Relaxed structures: Ge7S2SeTe4

In Ge7S2SeTe4, every Ge atom was replaced by Sn or Pb. Each began in the structure of Ge7S2SeTe4, and the atoms and the lattice relaxed within its symmetry.

Ge7S2SeTe4 (R3m), relaxed in vdW-DF3-opt1 (Quantum ESPRESSO):
{"group": "R3m", "cell": {"a": 4.044, "c": 71.547}, "sites": [["Ge", "3a", 0, 0, 0.1438], ["Ge", "3a", 0, 0, 0.2785], ["Ge", "3a", 0, 0, 0.4316], ["Ge", "3a", 0, 0, 0.5703], ["Ge", "3a", 0, 0, 0.7138], ["Ge", "3a", 0, 0, 0.8523], ["Ge", "3a", 0, 0, 0.996], ["S", "3a", 0, 0, 0.5026], ["S", "3a", 0, 0, 0.9289], ["Se", "3a", 0, 0, 0.7917], ["Te", "3a", 0, 0, 0.0763], ["Te", "3a", 0, 0, 0.2149], ["Te", "3a", 0, 0, 0.3585], ["Te", "3a", 0, 0, 0.6408]]}

Ge7S2SeTe4 (R3m), relaxed in r2SCANh (our DFT code):
{"group": "R3m", "cell": {"a": 4.022, "c": 76.108}, "sites": [["Ge", "3a", 0, 0, 0.1426], ["Ge", "3a", 0, 0, 0.2785], ["Ge", "3a", 0, 0, 0.4298], ["Ge", "3a", 0, 0, 0.569], ["Ge", "3a", 0, 0, 0.7123], ["Ge", "3a", 0, 0, 0.8518], ["Ge", "3a", 0, 0, 0.9951], ["S", "3a", 0, 0, 0.504], ["S", "3a", 0, 0, 0.9308], ["Se", "3a", 0, 0, 0.7925], ["Te", "3a", 0, 0, 0.0766], ["Te", "3a", 0, 0, 0.2158], ["Te", "3a", 0, 0, 0.3593], ["Te", "3a", 0, 0, 0.642]]}

Ge7S2SeTe4 (R3m), relaxed in LDA (CP2K):
{"group": "R3m", "cell": {"a": 3.998, "c": 70.243}, "sites": [["Ge", "3a", 0, 0, 0.144], ["Ge", "3a", 0, 0, 0.2783], ["Ge", "3a", 0, 0, 0.4321], ["Ge", "3a", 0, 0, 0.5704], ["Ge", "3a", 0, 0, 0.714], ["Ge", "3a", 0, 0, 0.8521], ["Ge", "3a", 0, 0, 0.9961], ["S", "3a", 0, 0, 0.5023], ["S", "3a", 0, 0, 0.9286], ["Se", "3a", 0, 0, 0.7917], ["Te", "3a", 0, 0, 0.0765], ["Te", "3a", 0, 0, 0.2148], ["Te", "3a", 0, 0, 0.3585], ["Te", "3a", 0, 0, 0.6405]]}

Sn7S2SeTe4 (R3m), relaxed in PBEsol (our DFT code):
{"group": "R3m", "cell": {"a": 4.307, "c": 73.332}, "sites": [["S", "3a", 0, 0, 0.5], ["S", "3a", 0, 0, 0.9261], ["Se", "3a", 0, 0, 0.7899], ["Sn", "3a", 0, 0, 0.1461], ["Sn", "3a", 0, 0, 0.2798], ["Sn", "3a", 0, 0, 0.4342], ["Sn", "3a", 0, 0, 0.5722], ["Sn", "3a", 0, 0, 0.7161], ["Sn", "3a", 0, 0, 0.8538], ["Sn", "3a", 0, 0, 0.9979], ["Te", "3a", 0, 0, 0.075], ["Te", "3a", 0, 0, 0.2131], ["Te", "3a", 0, 0, 0.357], ["Te", "3a", 0, 0, 0.6389]]}

Sn7S2SeTe4 (R3m), relaxed in LDA (CP2K):
{"group": "R3m", "cell": {"a": 4.277, "c": 73.033}, "sites": [["S", "3a", 0, 0, 0.4992], ["S", "3a", 0, 0, 0.9254], ["Se", "3a", 0, 0, 0.7892], ["Sn", "3a", 0, 0, 0.1466], ["Sn", "3a", 0, 0, 0.2805], ["Sn", "3a", 0, 0, 0.4348], ["Sn", "3a", 0, 0, 0.5727], ["Sn", "3a", 0, 0, 0.7166], ["Sn", "3a", 0, 0, 0.8545], ["Sn", "3a", 0, 0, 0.9986], ["Te", "3a", 0, 0, 0.0745], ["Te", "3a", 0, 0, 0.2126], ["Te", "3a", 0, 0, 0.3565], ["Te", "3a", 0, 0, 0.6384]]}

Pb7S2SeTe4 (R3m), relaxed in PBEsol (our DFT code):
{"group": "R3m", "cell": {"a": 4.41, "c": 75.548}, "sites": [["Pb", "3a", 0, 0, 0.0019], ["Pb", "3a", 0, 0, 0.146], ["Pb", "3a", 0, 0, 0.284], ["Pb", "3a", 0, 0, 0.4278], ["Pb", "3a", 0, 0, 0.5661], ["Pb", "3a", 0, 0, 0.7198], ["Pb", "3a", 0, 0, 0.8542], ["S", "3a", 0, 0, 0.0738], ["S", "3a", 0, 0, 0.5001], ["Se", "3a", 0, 0, 0.2104], ["Te", "3a", 0, 0, 0.3608], ["Te", "3a", 0, 0, 0.643], ["Te", "3a", 0, 0, 0.7869], ["Te", "3a", 0, 0, 0.9252]]}

Pb7S2SeTe4 (R3m), relaxed in vdW-DF3-opt1 (Quantum ESPRESSO):
{"group": "R3m", "cell": {"a": 4.43, "c": 75.846}, "sites": [["Pb", "3a", 0, 0, 0.1457], ["Pb", "3a", 0, 0, 0.2802], ["Pb", "3a", 0, 0, 0.4339], ["Pb", "3a", 0, 0, 0.5721], ["Pb", "3a", 0, 0, 0.716], ["Pb", "3a", 0, 0, 0.854], ["Pb", "3a", 0, 0, 0.9981], ["S", "3a", 0, 0, 0.4999], ["S", "3a", 0, 0, 0.9263], ["Se", "3a", 0, 0, 0.7896], ["Te", "3a", 0, 0, 0.0748], ["Te", "3a", 0, 0, 0.2131], ["Te", "3a", 0, 0, 0.357], ["Te", "3a", 0, 0, 0.6393]]}

Pb7S2SeTe4 (R3m), relaxed in r2SCANh (our DFT code):
{"group": "R3m", "cell": {"a": 4.464, "c": 76.473}, "sites": [["Pb", "3a", 0, 0, 0.1458], ["Pb", "3a", 0, 0, 0.2806], ["Pb", "3a", 0, 0, 0.4339], ["Pb", "3a", 0, 0, 0.5723], ["Pb", "3a", 0, 0, 0.7161], ["Pb", "3a", 0, 0, 0.8543], ["Pb", "3a", 0, 0, 0.9984], ["S", "3a", 0, 0, 0.4997], ["S", "3a", 0, 0, 0.9261], ["Se", "3a", 0, 0, 0.7893], ["Te", "3a", 0, 0, 0.0746], ["Te", "3a", 0, 0, 0.213], ["Te", "3a", 0, 0, 0.3569], ["Te", "3a", 0, 0, 0.6392]]}

Pb7S2SeTe4 (R3m), relaxed in LDA (CP2K):
{"group": "R3m", "cell": {"a": 4.35, "c": 74.35}, "sites": [["Pb", "3a", 0, 0, 0.1457], ["Pb", "3a", 0, 0, 0.2802], ["Pb", "3a", 0, 0, 0.434], ["Pb", "3a", 0, 0, 0.5721], ["Pb", "3a", 0, 0, 0.716], ["Pb", "3a", 0, 0, 0.854], ["Pb", "3a", 0, 0, 0.9981], ["S", "3a", 0, 0, 0.4999], ["S", "3a", 0, 0, 0.9262], ["Se", "3a", 0, 0, 0.7896], ["Te", "3a", 0, 0, 0.0749], ["Te", "3a", 0, 0, 0.2131], ["Te", "3a", 0, 0, 0.357], ["Te", "3a", 0, 0, 0.6392]]}

Sn7S2SeTe4 (R3m), held on the lattice of Ge7S2SeTe4, relaxed in PBEsol (our DFT code):
{"group": "R3m", "cell": {"a": 4.023, "c": 70.325}, "sites": [["S", "3a", 0, 0, 0.0743], ["S", "3a", 0, 0, 0.5], ["Se", "3a", 0, 0, 0.2094], ["Sn", "3a", 0, 0, 0.0024], ["Sn", "3a", 0, 0, 0.1464], ["Sn", "3a", 0, 0, 0.2838], ["Sn", "3a", 0, 0, 0.4278], ["Sn", "3a", 0, 0, 0.5652], ["Sn", "3a", 0, 0, 0.7208], ["Sn", "3a", 0, 0, 0.8535], ["Te", "3a", 0, 0, 0.3618], ["Te", "3a", 0, 0, 0.6431], ["Te", "3a", 0, 0, 0.7871], ["Te", "3a", 0, 0, 0.9244]]}

Sn7S2SeTe4 (R3m), held on the lattice of Ge7S2SeTe4, relaxed in LDA (CP2K):
{"group": "R3m", "cell": {"a": 3.998, "c": 70.373}, "sites": [["S", "3a", 0, 0, 0.0742], ["S", "3a", 0, 0, 0.5], ["Se", "3a", 0, 0, 0.2096], ["Sn", "3a", 0, 0, 0.0023], ["Sn", "3a", 0, 0, 0.1463], ["Sn", "3a", 0, 0, 0.2838], ["Sn", "3a", 0, 0, 0.4279], ["Sn", "3a", 0, 0, 0.5654], ["Sn", "3a", 0, 0, 0.7205], ["Sn", "3a", 0, 0, 0.8537], ["Te", "3a", 0, 0, 0.3616], ["Te", "3a", 0, 0, 0.6431], ["Te", "3a", 0, 0, 0.7871], ["Te", "3a", 0, 0, 0.9246]]}
